Crystal record: NbPd2Al (P4/mmm)

The starting structure is a calculated one from the Alexandria database (agm001148079).

Method
We optimised the atoms and lattice with plane-wave r2SCAN in our DFT code, keeping the symmetry. For comparison we relaxed it with the hybrid HSE06 (our DFT code).

Computing times, on virtual CPUs of a shared AMD EPYC server
Method | k-points | One run
r2SCAN (our DFT code) | 13×13×5 | 27 s on 1 CPU
MS-B86bl (VASP) | 13×13×5 | not given
r2SCAN+rVV10 (our DFT code) | 13×13×5 | 14 s on 1 CPU
HSE06 (our DFT code) | 11×11×4 | 40 s on 2 CPUs
RPA@r2SCAN (VASP) | n/a | not given
One run is the wall time to compute the 4-atom cell from scratch, at fixed geometry with those k-points, plus any analysis of its bands, orbitals and charges, which differs between methods. The RPA's time for a cell covers about twenty starts of its program, on the primitive cell and several k-meshes, which count as one run.

The plasma energy is the unscreened one, from the bands' slopes on the Fermi surface, which was sampled on a fine grid of its own, and not on the k-mesh. It is not the plasmon's energy, which is shifted by transitions between bands. Among metals that have been measured, Drude fits to optical data mostly come within 10% of such values for simple and noble metals. They are up to about 40% lower for transition metals and their compounds, and lower still for strongly correlated ones. The mean over directions is a root mean square. The resistivity is only the part that phonons cause in a perfect, ordered crystal, by the Boltzmann equation with harmonic phonons and no thermal expansion. In tests, half of 74 compounds measured 1.1 to 2 times r2SCAN's value, or 1.2 to 2.1 times PBEsol's, in part from their defects. A quarter measured more, carbides often several times as much, and a few about a third less than was computed. The mean over directions is the inverse of the mean conductivity, and is near a polycrystal's value. HSE06 tends to make a metal's bands too wide and its moments too large, so a GGA is often nearer to measurement.

Structure
Tetragonal, P4/mmm (No. 123), with a = 2.863 Å, c = 7.360 Å
Al 1d (1/2, 1/2, 1/2)
Nb 1c (1/2, 1/2, 0)
Pd 2g (0, 0, 0.282)

Stability
At 0 K, r2SCAN finds no imaginary vibration in a supercell of 200 atoms. The RPA's numerical error is about 5 meV per atom in a crystal with a clear gap and 15 in one without, or at times three times that, so it doesn't resolve smaller differences. In RPA@r2SCAN (VASP), at the r2SCAN geometry, this crystal's formation energy from the elements is −0.624 eV/atom.

Properties
Formation energy (eV/atom): r2SCAN gives −0.631, HSE06 gives −0.732
Volume per atom (Å³): r2SCAN gives 15.08, HSE06 gives 15.01
Resistivity from phonons at 300 K (mean over directions), in μΩ cm: r2SCAN gives 15.9
Drude plasma energy (mean over directions), in eV: r2SCAN gives 5.87

It has no band gap in r2SCAN, and the states at the Fermi level are mainly Nb d and Pd d. It has none in HSE06 either.